Hexagonal Co2Cu3Al3 from first principles

This crystal was derived from Ir2Cu3Al3 (P-6m2; itself made from IrAl3 by substitution) by replacing Ir by Co.

Structure relaxed by PBE in the program VASP. Relaxed separately: the machine-learned potential SevenNet-l3i5.

Computing times, on virtual CPUs of a shared server
Method | k-points | One run
PBE (VASP) | 11×11×5 | 5.7 min on 2 CPUs
SevenNet-l3i5 | n/a | under 1 s on 1 CPU
One run is the wall time to compute the 8-atom cell from scratch, at fixed geometry with those k-points, plus any analysis of its bands, orbitals and charges, which differs between methods.

A machine-learned potential finds that this structure, once disturbed, distorts and gains at least 72 meV per atom. The density of states is a broadened average over interpolated bands, and can be 20% or more from the value at the Fermi level itself. The spins were started parallel, and another order may lie lower.

Property | PBE | SevenNet-l3i5
Formation energy (eV/atom) | −0.157 | −0.200
Spin moment per atom (μB) | 0.02 | n/a
Volume per atom (Å³) | 13.20 | 13.09
Bulk modulus (GPa) | n/a | 128
Density of states at E_F (states/eV per atom) | 0.67 | n/a

It has no band gap in PBE, and the states at the Fermi level are mainly Co d.

At 0 K, SevenNet-l3i5 finds it unstable, with imaginary vibration in a supercell of 32 atoms (down to 58i cm⁻¹).

The crystal is hexagonal (P-6m2). Its primitive cell in extended XYZ format, in Å:
8
Lattice="4.0505 0 0 -2.0253 3.5078 0 0 0 7.4344" pbc="T T T"
Al 2.025 1.169 3.717
Al 0 2.339 6.117
Al 0 2.339 1.317
Cu 2.025 1.169 0
Cu 0 0 2.494
Cu 0 0 4.94
Co 0 0 0
Co 0 2.339 3.717